Computed properties of Ga2Al3NP4 (R3m)

Ga2Al3NP4 was modelled from Ga2Al3NAs4 (R3m; itself made from AlAs by substitution) by replacing As by P.

The geometry is from r2SCAN (VASP, 520 eV cutoff) under symmetry constraints. Single-point runs followed with the hybrid HSE06 (VASP). Values from PBEsol (VASP) follow a separate relaxation.

Computing times, on virtual CPUs of a shared AMD EPYC server
Method | k-points | One run
r2SCAN (VASP) | 7×7×7 | 3.6 min on 2 CPUs
PBEsol (VASP) | 7×7×7 | 2.7 min on 1 CPU
MN15-L (VASP) | 7×7×7 | 21 min on 2 CPUs
PBE0-1/3 (VASP) | 4×4×4 | 5.8 min on 16 CPUs
HSE06 (VASP) | 8×8×8 | 53 min on 16 CPUs
One run is the wall time to compute the 10-atom cell from scratch, at fixed geometry with those k-points, plus any analysis of its bands, orbitals and charges, which differs between methods. HSE06 (VASP) takes its exact exchange from every second k-point along each axis.

A machine-learned potential finds that this structure, once disturbed, distorts and gains at least 45 meV per atom. The formation energy's elemental references include orthorhombic P.

data_Ga2Al3NP4
_symmetry_space_group_name_H-M 'R3m'
_symmetry_Int_Tables_number 160
_cell_length_a 3.721
_cell_length_b 3.721
_cell_length_c 45.64
_cell_angle_alpha 90
_cell_angle_beta 90
_cell_angle_gamma 120
loop_
_atom_site_label
_atom_site_fract_x
_atom_site_fract_y
_atom_site_fract_z
N1 0 0 0.5508
Al1 0 0 0.5921
Al2 0 0 0.2068
Al3 0 0 0.4
Ga1 0 0 0.9963
Ga2 0 0 0.8035
P1 0 0 0.9448
P2 0 0 0.1554
P3 0 0 0.7521
P4 0 0 0.3483

Band gap (eV): r2SCAN gives 0.74, HSE06 gives 1.12, PBEsol gives 0.29
Formation energy (eV/atom): r2SCAN gives −0.620, PBEsol gives −0.490
Volume per atom (Å³): r2SCAN gives 18.24, PBEsol gives 18.18
Harmonic-mean electron mass (m_e): r2SCAN gives 0.194

In r2SCAN the gap is direct; the valence edge is mainly P p. PBE0-1/3 typically makes a semiconductor's gap 1.1 eV too wide. The hybrid PBE0-1/3 in the program VASP disagrees on the band gap, giving 2.30 eV. The tight-binding model GFN1-xTB disagrees on the volume per atom, giving 20.03 Å³.

At 0 K, the machine-learned potential SevenNet-l3i5 finds it unstable against strain.